Relaxed structures: OsAl2

In strained OsAl2, one Al atom in 32 was replaced by Zn, Ge or Cd. All runs used one cell of 48 atoms, in which the atoms and the lattice normal to the strained plane relaxed.

Ge substituting for Al in OsAl2 (I4/mmm), under -1.6% of biaxial strain in the (001) plane, 1 in 32, relaxed in PBE:
{"group": "I4mm", "cell": {"a": 8.861, "c": 16.871}, "sites": [["Al", "2a", 0, 0, 0.4193], ["Al", "2a", 0, 0, 0.5806], ["Al", "2a", 0, 0, 0.9179], ["Al", "4b", 0, 0.5, 0.08], ["Al", "4b", 0, 0.5, 0.4194], ["Al", "8c", 0.2481, 0.2481, 0.5806], ["Al", "8c", 0.2499, 0.2499, 0.9195], ["Al", "8d", 0, 0.2502, 0.6699], ["Al", "8d", 0, 0.2502, 0.8301], ["Al", "8d", 0, 0.2505, 0.3304], ["Al", "8d", 0, 0.2527, 0.1696], ["Ge", "2a", 0, 0, 0.0818], ["Os", "2a", 0, 0, 0.2503], ["Os", "2a", 0, 0, 0.7501], ["Os", "4b", 0, 0.5, 0.2505], ["Os", "8c", 0.2493, 0.2493, 0.2496], ["Os", "8d", 0, 0.2486, 0.0007], ["Os", "8d", 0, 0.2501, 0.4996]]}

Cd substituting for Al in OsAl2 (I4/mmm), under -1.6% of biaxial strain in the (001) plane, 1 in 32, spin-polarized, relaxed in PBE:
{"group": "I4mm", "cell": {"a": 8.861, "c": 17.012}, "sites": [["Al", "2a", 0, 0, 0.4199], ["Al", "2a", 0, 0, 0.5794], ["Al", "2a", 0, 0, 0.9219], ["Al", "4b", 0, 0.5, 0.0787], ["Al", "4b", 0, 0.5, 0.4188], ["Al", "8c", 0.2493, 0.2493, 0.0787], ["Al", "8c", 0.2493, 0.2493, 0.4195], ["Al", "8d", 0, 0.2487, 0.8304], ["Al", "8d", 0, 0.2501, 0.6696], ["Al", "8d", 0, 0.2503, 0.3309], ["Al", "8d", 0, 0.253, 0.1721], ["Cd", "2a", 0, 0, 0.0885], ["Os", "2a", 0, 0, 0.2562], ["Os", "2a", 0, 0, 0.7493], ["Os", "4b", 0, 0.5, 0.2511], ["Os", "8c", 0.2498, 0.2498, 0.7504], ["Os", "8d", 0, 0.2495, 0.4996], ["Os", "8d", 0, 0.2552, 0.9957]]}
